Relaxed structures: Ta2O5

Shear strain was applied to Ta2O5 between [100] and [010]. The strain is the decrease of the right angle between them, in hundredths of a radian. Only the atoms relaxed in the strained cells.

Ta2O5 (Cm), +1.5% shear strain between [100] and [010], relaxed in r2SCAN (VASP) (doubtful: the result may have an error that comes from the set-up or the analysis):
21
Lattice="-6.3607 -3.5495 0.006 -6.3084 3.4542 0.0059 3.7796 0.0284 -6.0884" pbc="T T T"
O -4.39 -1.419 -5.889
Ta 0.993 -0.027 -5.939
O -4.384 1.382 -5.899
O 2.99 0.017 -5.61
O -2.077 -1.386 -4.318
O -6.427 -0.057 -4.341
O -2.076 1.343 -4.339
O 0.442 -0.001 -4.132
Ta -1.286 0 -3.211
Ta -7.145 -0.05 -2.597
O -6.774 -1.935 -2.125
O -8.929 -0.051 -2.067
O -6.725 1.833 -2.124
O -2.506 -0.006 -1.787
O -6.172 -0.053 -0.824
O -11.464 -0.081 -0.708
O -4.144 -1.498 -0.211
O -4.12 1.416 -0.215
Ta -6.131 -1.894 -0.068
Ta -9.496 -0.057 -0.119
Ta -6.072 1.801 -0.1

Ta2O5 (Cm), +1.5% shear strain between [100] and [010], relaxed in PBEsol (VASP) (doubtful: the result may have an error that comes from the set-up or the analysis):
21
Lattice="-6.3481 -3.5308 0 -6.2959 3.436 0 3.7665 0.0282 -6.0821" pbc="T T T"
O -4.386 -1.427 -5.897
Ta 1.012 -0.019 -5.929
O -4.375 1.381 -5.908
O 2.995 0.017 -5.574
O -2.079 -1.383 -4.315
O -6.427 -0.059 -4.35
O -2.077 1.334 -4.34
O 0.437 0.002 -4.128
Ta -1.288 -0.002 -3.207
Ta -7.143 -0.049 -2.603
O -6.768 -1.927 -2.127
O -8.929 -0.052 -2.076
O -6.716 1.826 -2.129
O -2.512 -0.007 -1.781
O -11.452 -0.079 -0.752
O -6.148 -0.053 -0.841
O -4.129 -1.5 -0.204
O -4.104 1.428 -0.212
Ta -6.113 -1.883 -0.075
Ta -9.498 -0.059 -0.134
Ta -6.06 1.793 -0.108

Ta2O5 (Cm), +3% shear strain between [100] and [010], relaxed in r2SCAN (VASP) (doubtful: the result may have an error that comes from the set-up or the analysis):
21
Lattice="-6.3869 -3.5972 0.006 -6.2822 3.4065 0.0059 3.7796 0.0568 -6.0884" pbc="T T T"
O -4.386 -1.424 -5.882
Ta 0.987 -0.056 -5.94
O -4.374 1.353 -5.905
O 2.983 0.035 -5.615
O -2.078 -1.407 -4.308
O -6.426 -0.115 -4.341
O -2.075 1.322 -4.349
O 0.443 -0.001 -4.132
Ta -1.285 -0.001 -3.208
Ta -7.145 -0.099 -2.598
O -6.8 -1.985 -2.126
O -8.93 -0.101 -2.068
O -6.702 1.783 -2.126
O -2.506 -0.011 -1.786
O -6.164 -0.107 -0.829
O -11.468 -0.163 -0.704
O -4.155 -1.54 -0.207
O -4.106 1.376 -0.216
Ta -6.162 -1.939 -0.051
Ta -9.498 -0.116 -0.121
Ta -6.047 1.754 -0.114

Ta2O5 (Cm), +3% shear strain between [100] and [010], relaxed in PBEsol (VASP) (doubtful: the result may have an error that comes from the set-up or the analysis):
21
Lattice="-6.3743 -3.5782 0 -6.2698 3.3886 0 3.7665 0.0565 -6.0821" pbc="T T T"
O -4.386 -1.44 -5.889
Ta 1.007 -0.04 -5.93
O -4.365 1.351 -5.914
O 2.99 0.034 -5.578
O -2.077 1.308 -4.354
O -2.08 -1.408 -4.302
O -6.426 -0.117 -4.35
O 0.437 0.004 -4.127
Ta -1.287 -0.003 -3.205
Ta -7.143 -0.098 -2.604
O -6.795 -1.977 -2.129
O -8.93 -0.104 -2.076
O -6.691 1.776 -2.131
O -2.511 -0.013 -1.78
O -6.143 -0.107 -0.846
O -11.454 -0.158 -0.749
O -4.141 -1.535 -0.198
O -4.09 1.391 -0.215
Ta -6.141 -1.928 -0.058
Ta -9.498 -0.119 -0.135
Ta -6.036 1.746 -0.123

Ta2O5 (Cm), +4.5% shear strain between [100] and [010], relaxed in r2SCAN (VASP) (doubtful: the result may have an error that comes from the set-up or the analysis):
21
Lattice="-6.4131 -3.6449 0.006 -6.256 3.3589 0.0059 3.7796 0.0852 -6.0884" pbc="T T T"
O -4.377 -1.424 -5.871
Ta 0.979 -0.083 -5.941
O -4.362 1.32 -5.911
O 2.973 0.055 -5.622
O -2.074 1.3 -4.36
O -2.078 -1.428 -4.298
O -6.425 -0.172 -4.341
O 0.442 -0.006 -4.132
Ta -1.284 0 -3.204
Ta -7.145 -0.148 -2.599
O -6.827 -2.036 -2.128
O -8.932 -0.154 -2.068
O -6.679 1.733 -2.128
O -2.508 -0.019 -1.784
O -6.153 -0.16 -0.837
O -11.473 -0.247 -0.7
O -4.166 -1.582 -0.204
O -4.09 1.337 -0.214
Ta -9.5 -0.176 -0.123
Ta -6.023 1.707 -0.126
Ta -6.192 -1.983 -0.033

Ta2O5 (Cm), +4.5% shear strain between [100] and [010], relaxed in PBEsol (VASP) (doubtful: the result may have an error that comes from the set-up or the analysis):
21
Lattice="-6.4004 -3.6256 0 -6.2436 3.3412 0 3.7665 0.0847 -6.0821" pbc="T T T"
O -4.38 -1.443 -5.878
Ta 0.999 -0.064 -5.93
O -4.352 1.317 -5.921
O 2.981 0.052 -5.583
O -6.425 -0.175 -4.35
O -2.078 1.282 -4.367
O -2.08 -1.432 -4.288
O 0.436 0.004 -4.126
Ta -1.286 -0.003 -3.202
Ta -7.143 -0.147 -2.606
O -6.823 -2.027 -2.131
O -8.931 -0.157 -2.076
O -6.666 1.726 -2.134
O -2.511 -0.019 -1.778
O -6.133 -0.161 -0.853
O -11.458 -0.239 -0.745
O -4.152 -1.572 -0.192
O -4.075 1.354 -0.215
Ta -9.499 -0.181 -0.137
Ta -6.013 1.7 -0.137
Ta -6.17 -1.971 -0.039
